Relaxed structures: ZrCrN2

Biaxial strain was applied to ZrCrN2 in the (001) plane. Positive strain is tensile. The atoms and the rest of the lattice relaxed, so that the only stress is the imposed one.

ZrCrN2 (P4/mmm), spin-polarized, relaxed in LDA (CP2K):
{"group": "P4/mmm", "cell": {"a": 3.086, "c": 4.318}, "sites": [["Cr", "1c", 0.5, 0.5, 0], ["N", "1a", 0, 0, 0], ["N", "1d", 0.5, 0.5, 0.5], ["Zr", "1b", 0, 0, 0.5]]}

ZrCrN2 (P4/mmm), +0.75% biaxial strain in the (001) plane, spin-polarized, relaxed in PBEsol (GPAW):
{"group": "P4/mmm", "cell": {"a": 3.13, "c": 4.338}, "sites": [["Cr", "1c", 0.5, 0.5, 0], ["N", "1a", 0, 0, 0], ["N", "1d", 0.5, 0.5, 0.5], ["Zr", "1b", 0, 0, 0.5]]}

ZrCrN2 (P4/mmm), +0.75% biaxial strain in the (001) plane, spin-polarized, relaxed in PBE (VASP):
{"group": "P4/mmm", "cell": {"a": 3.17, "c": 4.391}, "sites": [["Cr", "1c", 0.5, 0.5, 0], ["N", "1a", 0, 0, 0], ["N", "1d", 0.5, 0.5, 0.5], ["Zr", "1b", 0, 0, 0.5]]}

ZrCrN2 (P4/mmm), +0.75% biaxial strain in the (001) plane, spin-polarized, relaxed in r2SCAN (VASP):
{"group": "P4/mmm", "cell": {"a": 3.17, "c": 4.402}, "sites": [["Cr", "1c", 0.5, 0.5, 0], ["N", "1a", 0, 0, 0], ["N", "1d", 0.5, 0.5, 0.5], ["Zr", "1b", 0, 0, 0.5]]}

ZrCrN2 (P4/mmm), +0.75% biaxial strain in the (001) plane, spin-polarized, relaxed in LDA (CP2K):
{"group": "P4/mmm", "cell": {"a": 3.109, "c": 4.307}, "sites": [["Cr", "1c", 0.5, 0.5, 0], ["N", "1a", 0, 0, 0], ["N", "1d", 0.5, 0.5, 0.5], ["Zr", "1b", 0, 0, 0.5]]}

ZrCrN2 (P4/mmm), +1.5% biaxial strain in the (001) plane, spin-polarized, relaxed in PBEsol (GPAW):
{"group": "P4/mmm", "cell": {"a": 3.153, "c": 4.327}, "sites": [["Cr", "1c", 0.5, 0.5, 0], ["N", "1a", 0, 0, 0], ["N", "1d", 0.5, 0.5, 0.5], ["Zr", "1b", 0, 0, 0.5]]}

ZrCrN2 (P4/mmm), +1.5% biaxial strain in the (001) plane, spin-polarized, relaxed in PBE (VASP):
{"group": "P4/mmm", "cell": {"a": 3.194, "c": 4.378}, "sites": [["Cr", "1c", 0.5, 0.5, 0], ["N", "1a", 0, 0, 0], ["N", "1d", 0.5, 0.5, 0.5], ["Zr", "1b", 0, 0, 0.5]]}

ZrCrN2 (P4/mmm), +1.5% biaxial strain in the (001) plane, spin-polarized, relaxed in r2SCAN (VASP):
{"group": "P4/mmm", "cell": {"a": 3.194, "c": 4.385}, "sites": [["Cr", "1c", 0.5, 0.5, 0], ["N", "1a", 0, 0, 0], ["N", "1d", 0.5, 0.5, 0.5], ["Zr", "1b", 0, 0, 0.5]]}

ZrCrN2 (P4/mmm), +1.5% biaxial strain in the (001) plane, spin-polarized, relaxed in LDA (CP2K):
{"group": "P4/mmm", "cell": {"a": 3.132, "c": 4.296}, "sites": [["Cr", "1c", 0.5, 0.5, 0], ["N", "1a", 0, 0, 0], ["N", "1d", 0.5, 0.5, 0.5], ["Zr", "1b", 0, 0, 0.5]]}

ZrCrN2 (P4/mmm), +2.25% biaxial strain in the (001) plane, spin-polarized, relaxed in PBEsol (GPAW):
{"group": "P4/mmm", "cell": {"a": 3.176, "c": 4.317}, "sites": [["Cr", "1c", 0.5, 0.5, 0], ["N", "1a", 0, 0, 0], ["N", "1d", 0.5, 0.5, 0.5], ["Zr", "1b", 0, 0, 0.5]]}

ZrCrN2 (P4/mmm), +2.25% biaxial strain in the (001) plane, spin-polarized, relaxed in PBE (VASP):
{"group": "P4/mmm", "cell": {"a": 3.217, "c": 4.366}, "sites": [["Cr", "1c", 0.5, 0.5, 0], ["N", "1a", 0, 0, 0], ["N", "1d", 0.5, 0.5, 0.5], ["Zr", "1b", 0, 0, 0.5]]}

ZrCrN2 (P4/mmm), +2.25% biaxial strain in the (001) plane, spin-polarized, relaxed in r2SCAN (VASP):
{"group": "P4/mmm", "cell": {"a": 3.217, "c": 4.368}, "sites": [["Cr", "1c", 0.5, 0.5, 0], ["N", "1a", 0, 0, 0], ["N", "1d", 0.5, 0.5, 0.5], ["Zr", "1b", 0, 0, 0.5]]}

ZrCrN2 (P4/mmm), +2.25% biaxial strain in the (001) plane, spin-polarized, relaxed in LDA (CP2K):
{"group": "P4/mmm", "cell": {"a": 3.155, "c": 4.286}, "sites": [["Cr", "1c", 0.5, 0.5, 0], ["N", "1a", 0, 0, 0], ["N", "1d", 0.5, 0.5, 0.5], ["Zr", "1b", 0, 0, 0.5]]}

ZrCrN2 (P4/mmm), +2.25% biaxial strain in the (001) plane, other dimensions held, spin-polarized, relaxed in PBEsol (GPAW):
{"group": "P4/mmm", "cell": {"a": 3.176, "c": 4.349}, "sites": [["Cr", "1c", 0.5, 0.5, 0], ["N", "1a", 0, 0, 0], ["N", "1d", 0.5, 0.5, 0.5], ["Zr", "1b", 0, 0, 0.5]]}

ZrCrN2 (P4/mmm), +2.25% biaxial strain in the (001) plane, other dimensions held, spin-polarized, relaxed in PBE (VASP):
{"group": "P4/mmm", "cell": {"a": 3.217, "c": 4.404}, "sites": [["Cr", "1c", 0.5, 0.5, 0], ["N", "1a", 0, 0, 0], ["N", "1d", 0.5, 0.5, 0.5], ["Zr", "1b", 0, 0, 0.5]]}

ZrCrN2 (P4/mmm), +2.25% biaxial strain in the (001) plane, other dimensions held, spin-polarized, relaxed in r2SCAN (VASP):
{"group": "P4/mmm", "cell": {"a": 3.217, "c": 4.421}, "sites": [["Cr", "1c", 0.5, 0.5, 0], ["N", "1a", 0, 0, 0], ["N", "1d", 0.5, 0.5, 0.5], ["Zr", "1b", 0, 0, 0.5]]}

ZrCrN2 (P4/mmm), +2.25% biaxial strain in the (001) plane, other dimensions held, spin-polarized, relaxed in LDA (CP2K):
{"group": "P4/mmm", "cell": {"a": 3.155, "c": 4.318}, "sites": [["Cr", "1c", 0.5, 0.5, 0], ["N", "1a", 0, 0, 0], ["N", "1d", 0.5, 0.5, 0.5], ["Zr", "1b", 0, 0, 0.5]]}
